Relaxed structures: In3Ga2Al3P8

In In3Ga2Al3P8, a fraction x of the P atoms was replaced by N. Every composition used one cell of 16 atoms with 8 of these sites, and the atoms and the lattice relaxed.

In3Ga2Al3P8 (Cm), relaxed in PBEsol (VASP):
{"group": "Cm", "cell": {"a": 25.986, "b": 3.967, "c": 6.879, "beta": 95.02}, "sites": [["Al", "2a", 0.1214, 0.5, 0.8809], ["Al", "2a", 0.128, 0, 0.3695], ["Al", "2a", 0.2509, 0.5, 0.2472], ["Ga", "2a", 0.3751, 0, 0.1236], ["Ga", "2a", 0.4991, 0.5, 0.0034], ["In", "2a", 0.0045, 0.5, 0.4959], ["In", "2a", 0.2456, 0, 0.7521], ["In", "2a", 0.3751, 0.5, 0.6227], ["P", "2a", 0.0912, 0, 0.0348], ["P", "2a", 0.1024, 0.5, 0.5322], ["P", "2a", 0.2122, 0.5, 0.9252], ["P", "2a", 0.2199, 0, 0.3888], ["P", "2a", 0.3426, 0, 0.7959], ["P", "2a", 0.3431, 0.5, 0.2644], ["P", "2a", 0.4669, 0, 0.1435], ["P", "2a", 0.4721, 0.5, 0.6699]]}

In3Ga2Al3P8 (Cm), relaxed in vdW-DF (SIESTA):
{"group": "Cm", "cell": {"a": 26.705, "b": 4.071, "c": 7.066, "beta": 95.02}, "sites": [["Al", "2a", 0.2502, 0, 0.7534], ["Al", "2a", 0.3718, 0.5, 0.6297], ["Al", "2a", 0.3777, 0, 0.1189], ["Ga", "2a", 0.0002, 0, 0.9966], ["Ga", "2a", 0.1257, 0.5, 0.8761], ["In", "2a", 0.1249, 0, 0.3776], ["In", "2a", 0.2545, 0.5, 0.2489], ["In", "2a", 0.495, 0, 0.5034], ["P", "2a", 0.0278, 0, 0.3308], ["P", "2a", 0.0331, 0.5, 0.8552], ["P", "2a", 0.1575, 0.5, 0.2052], ["P", "2a", 0.1588, 0, 0.7348], ["P", "2a", 0.2808, 0.5, 0.6136], ["P", "2a", 0.2878, 0, 0.0738], ["P", "2a", 0.3968, 0, 0.4671], ["P", "2a", 0.4074, 0.5, 0.965]]}

In3Ga2Al3P7N (Cm), relaxed in vdW-DF (SIESTA):
{"group": "Cm", "cell": {"a": 26.289, "b": 3.981, "c": 6.882, "beta": 94.48}, "sites": [["Al", "2a", 0.2566, 0, 0.7541], ["Al", "2a", 0.3774, 0.5, 0.5926], ["Al", "2a", 0.3817, 0, 0.1606], ["Ga", "2a", 0.1255, 0.5, 0.8704], ["Ga", "2a", 0.4993, 0.5, 0.9975], ["In", "2a", 0.1213, 0, 0.3878], ["In", "2a", 0.2511, 0.5, 0.2441], ["In", "2a", 0.4845, 0, 0.5027], ["N", "2a", 0.3965, 0, 0.4563], ["P", "2a", 0.0231, 0, 0.3377], ["P", "2a", 0.0318, 0.5, 0.849], ["P", "2a", 0.1537, 0.5, 0.2066], ["P", "2a", 0.163, 0, 0.7378], ["P", "2a", 0.2862, 0.5, 0.6034], ["P", "2a", 0.291, 0, 0.0828], ["P", "2a", 0.4073, 0.5, 0.9666]]}

In3Ga2Al3P3N5 (Cm), relaxed in vdW-DF (SIESTA):
{"group": "Cm", "cell": {"a": 23.759, "b": 3.647, "c": 6.307, "beta": 94.94}, "sites": [["Al", "2a", 0.2427, 0, 0.7934], ["Al", "2a", 0.3706, 0, 0.1308], ["Al", "2a", 0.3781, 0.5, 0.5841], ["Ga", "2a", 0.0118, 0, 0.0028], ["Ga", "2a", 0.121, 0.5, 0.8571], ["In", "2a", 0.1201, 0, 0.4271], ["In", "2a", 0.2594, 0.5, 0.2305], ["In", "2a", 0.4938, 0, 0.4895], ["N", "2a", 0.0274, 0, 0.334], ["N", "2a", 0.036, 0.5, 0.8418], ["N", "2a", 0.1584, 0, 0.7607], ["N", "2a", 0.2889, 0, 0.0667], ["N", "2a", 0.3955, 0, 0.443], ["P", "2a", 0.1546, 0.5, 0.2093], ["P", "2a", 0.2806, 0.5, 0.6243], ["P", "2a", 0.4112, 0.5, 0.9548]]}

In3Ga2Al3PN7 (Cm), relaxed in vdW-DF (SIESTA):
{"group": "Cm", "cell": {"a": 22.739, "b": 3.44, "c": 5.962, "beta": 93.73}, "sites": [["Al", "2a", 0.2524, 0, 0.7541], ["Al", "2a", 0.3633, 0.5, 0.5896], ["Al", "2a", 0.3674, 0, 0.1375], ["Ga", "2a", 0.0144, 0, 0.005], ["Ga", "2a", 0.1319, 0.5, 0.88], ["In", "2a", 0.1251, 0, 0.3957], ["In", "2a", 0.2501, 0.5, 0.246], ["In", "2a", 0.491, 0, 0.5085], ["N", "2a", 0.0287, 0, 0.3398], ["N", "2a", 0.0425, 0.5, 0.8554], ["N", "2a", 0.1549, 0.5, 0.2072], ["N", "2a", 0.1662, 0, 0.7462], ["N", "2a", 0.279, 0.5, 0.6171], ["N", "2a", 0.2849, 0, 0.0627], ["N", "2a", 0.3875, 0, 0.4551], ["P", "2a", 0.4107, 0.5, 0.9501]]}

In3Ga2Al3N8 (Cm), relaxed in PBEsol (VASP):
{"group": "Cm", "cell": {"a": 21.497, "b": 3.267, "c": 5.693, "beta": 94.71}, "sites": [["Al", "2a", 0.1226, 0.5, 0.8852], ["Al", "2a", 0.1304, 0, 0.3693], ["Al", "2a", 0.2485, 0.5, 0.2458], ["Ga", "2a", 0, 0, 0.003], ["Ga", "2a", 0.3728, 0, 0.1216], ["In", "2a", 0.0076, 0.5, 0.4924], ["In", "2a", 0.2436, 0, 0.7523], ["In", "2a", 0.3754, 0.5, 0.6181], ["N", "2a", 0.0932, 0, 0.0384], ["N", "2a", 0.1081, 0.5, 0.5357], ["N", "2a", 0.2092, 0.5, 0.9396], ["N", "2a", 0.2192, 0, 0.3784], ["N", "2a", 0.3383, 0.5, 0.2573], ["N", "2a", 0.3418, 0, 0.7994], ["N", "2a", 0.4655, 0, 0.1389], ["N", "2a", 0.4738, 0.5, 0.6745]]}

In3Ga2Al3N8 (Cm), relaxed in vdW-DF (SIESTA):
{"group": "Cm", "cell": {"a": 22.04, "b": 3.346, "c": 5.831, "beta": 94.76}, "sites": [["Al", "2a", 0.2523, 0, 0.7547], ["Al", "2a", 0.3691, 0.5, 0.631], ["Al", "2a", 0.3768, 0, 0.1143], ["Ga", "2a", 0.1279, 0.5, 0.8779], ["Ga", "2a", 0.4996, 0.5, 0.9967], ["In", "2a", 0.1247, 0, 0.382], ["In", "2a", 0.2568, 0.5, 0.2476], ["In", "2a", 0.4916, 0, 0.507], ["N", "2a", 0.0261, 0, 0.3257], ["N", "2a", 0.0345, 0.5, 0.8604], ["N", "2a", 0.1586, 0.5, 0.2008], ["N", "2a", 0.1633, 0, 0.7425], ["N", "2a", 0.2813, 0.5, 0.6245], ["N", "2a", 0.2912, 0, 0.0582], ["N", "2a", 0.3907, 0, 0.4645], ["N", "2a", 0.4057, 0.5, 0.962]]}
